Crystal record: Ta5HfC6 (P-3m1)

Ta5HfC6 was built from Ta5NbC6 (P-3m1; itself made from TaC by substitution) by replacing Nb by Hf.

How was it computed?
GPAW relaxed the cell in PBE, with GPAW's PBE PAW data sets, plane waves to 500 eV, Gaussian smearing of 0.1 eV. A copy was also relaxed with the machine-learned potential PET-MAD-S 1.6.

Computing times, on virtual CPUs of a shared server
Method | k-points | One run
PBE (GPAW) | 11×11×2 | 2.6 min on 2 CPUs
r2SCAN (GPAW) | 11×11×2 | 2.8 min on 6 CPUs
PET-MAD-S 1.6 | n/a | under 1 s on 1 CPU
One run is the wall time to compute the 12-atom cell from scratch, at fixed geometry with those k-points, plus any analysis of its bands, orbitals and charges, which differs between methods.

The density of states is a broadened average over interpolated bands, and can be 20% or more from the value at the Fermi level itself. The formation energy's elemental references include diamond-cubic C.

Where are the atoms?
The crystal is trigonal (P-3m1). Its primitive cell in POSCAR format:
Ta5HfC6
1.0
3.1853 0 0
-1.5927 2.7586 0
0 0 15.6016
C Hf Ta
6 1 5
Direct
0.3333 0.6667 0.9114
0 0 0.7471
0.6667 0.3333 0.5824
0.3333 0.6667 0.4176
0 0 0.2529
0.6667 0.3333 0.0886
0 0 0
0.6667 0.3333 0.8298
0.3333 0.6667 0.6652
0 0 0.5
0.6667 0.3333 0.3348
0.3333 0.6667 0.1702

What does the calculation predict?
Property | PBE | PET-MAD-S 1.6
Formation energy (eV/atom) | −0.724 | −0.806
Volume per atom (Å³) | 11.42 | 11.30
Bulk modulus (GPa) | n/a | 252
Density of states within 0.4 eV of E_F (states/eV per atom) | 0.30 | n/a

It has no band gap in PBE, and the states at the Fermi level are mainly Ta d.

What is known of its stability?
At 0 K, PET-MAD-S 1.6 finds no imaginary vibration in a supercell of 48 atoms.